Relaxed structures: MgZn2S2Se

One point defect at a time was put into MgZn2S2Se: Mg vacancy; S vacancy (next to 4 Zn); Se interstitial. The perfect cell has 24 atoms. Its lattice was held, and the atoms relaxed.

A neutral Mg vacancy in MgZn2S2Se (P3m1), 24-atom cell, spin-polarized, relaxed in PBEsol (VASP):
{"group": "P3m1", "cell": {"a": 7.839, "c": 9.643}, "sites": [["Mg", "3d", 0.3375, 0.1687, 0.6839], ["S", "1a", 0, 0, 0.7662], ["S", "1c", "2/3", "1/3", 0.0743], ["S", "3d", 0.0158, 0.5079, 0.759], ["S", "3d", 0.1677, 0.3355, 0.0792], ["Se", "1b", "1/3", "2/3", 0.4245], ["Se", "3d", 0.3328, 0.1664, 0.4098], ["Zn", "1a", 0, 0, 0.0066], ["Zn", "1c", "2/3", "1/3", 0.3141], ["Zn", "3d", 0.0022, 0.5011, 0.995], ["Zn", "3d", 0.1713, 0.3425, 0.3191]]}

A neutral S vacancy (next to 4 Zn) in MgZn2S2Se (P3m1), 24-atom cell, relaxed in PBEsol (VASP):
23
Lattice="7.8393 0 0 -3.9196 6.789 0 0 0 9.6427" pbc="T T T"
Zn 3.969 0.04 0.013
Zn 1.546 3.167 0.396
S 3.854 2.247 0.824
S 1.904 5.625 0.824
S -1.944 5.678 0.831
Zn 0.285 2.438 2.469
Zn 4.027 2.238 3.155
Zn -1.918 5.693 3.223
Zn 1.982 5.779 3.155
Se 6.158 1.303 3.81
Se 1.974 1.213 3.945
Se 0.068 4.515 3.945
Se 3.925 4.54 4.015
Mg 5.886 1.146 6.404
Mg 1.935 1.168 6.536
Mg 0.01 4.503 6.536
Mg 3.794 4.465 6.597
S 3.929 0.017 7.326
S 5.849 3.386 7.391
S 3.887 6.783 7.391
S 1.857 3.346 7.608
Zn 5.523 3.553 9.641
Zn 3.869 6.418 9.641

A neutral Se interstitial in MgZn2S2Se (P3m1), 24-atom cell, relaxed in PBEsol (VASP):
25
Lattice="7.8393 0 0 -3.9196 6.789 0 0 0 9.6427" pbc="T T T"
Zn 0.014 0.008 0.035
Zn 3.934 0.052 0.081
Zn 2.012 3.381 0.081
Zn -1.821 3.474 0.459
S 1.972 5.665 0.622
S 0.084 2.225 0.842
S -1.95 5.749 0.842
S 3.916 2.261 0.9
Zn 1.954 5.654 2.875
Zn -0.042 2.164 3.152
Zn 3.872 2.236 3.198
Zn -2.067 5.671 3.152
Se -0.003 4.524 3.729
Se 5.818 1.003 3.942
Se 3.778 4.537 3.942
Se 1.918 1.108 4.055
Se -1.57 3.62 6.078
Mg 0.537 4.836 6.243
Mg 1.913 1.104 6.575
Mg 5.854 1.134 6.562
Mg 3.909 4.502 6.562
S 3.882 0.011 7.404
S 1.95 3.356 7.404
S 3.878 6.765 7.375
S 5.255 3.034 8.036
